Relaxed structures: GeCrTe3

Biaxial strain was applied to GeCrTe3 in the (0001) plane. Positive strain is tensile. The atoms and the rest of the lattice relaxed, so that the only stress is the imposed one.

GeCrTe3 (R-3), -2% biaxial strain in the (0001) plane, spin-polarized, relaxed in PBE+D3(BJ) (GPAW):
{"group": "R-3", "cell": {"a": 6.684, "c": 20.149}, "sites": [["Cr", "6c", 0, 0, 0.335], ["Ge", "6c", 0, 0, 0.0596], ["Te", "18f", 0.0045, 0.3801, 0.9136]]}

GeCrTe3 (R-3), -1% biaxial strain in the (0001) plane, spin-polarized, relaxed in PBE+D3(BJ) (GPAW):
{"group": "R-3", "cell": {"a": 6.752, "c": 19.949}, "sites": [["Cr", "6c", 0, 0, 0.335], ["Ge", "6c", 0, 0, 0.0602], ["Te", "18f", 0.0046, 0.6261, 0.9137]]}

GeCrTe3 (R-3), +1% biaxial strain in the (0001) plane, spin-polarized, relaxed in PBE+D3(BJ) (GPAW):
{"group": "R-3", "cell": {"a": 6.888, "c": 19.441}, "sites": [["Cr", "6c", 0, 0, 0.3351], ["Ge", "6c", 0, 0, 0.0618], ["Te", "18f", 0.0044, 0.3755, 0.9137]]}

GeCrTe3 (R-3), +2% biaxial strain in the (0001) plane, spin-polarized, relaxed in PBE+D3(BJ) (GPAW):
{"group": "R-3", "cell": {"a": 6.956, "c": 19.238}, "sites": [["Cr", "6c", 0, 0, 0.335], ["Ge", "6c", 0, 0, 0.0625], ["Te", "18f", 0.0042, 0.6303, 0.9137]]}

GeCrTe3 (R-3), +2% biaxial strain in the (0001) plane, other dimensions held, spin-polarized, relaxed in PBE+D3(BJ) (GPAW):
{"group": "R-3", "cell": {"a": 6.956, "c": 19.73}, "sites": [["Cr", "6c", 0, 0, 0.3348], ["Ge", "6c", 0, 0, 0.061], ["Te", "18f", 0.0039, 0.6303, 0.9151]]}
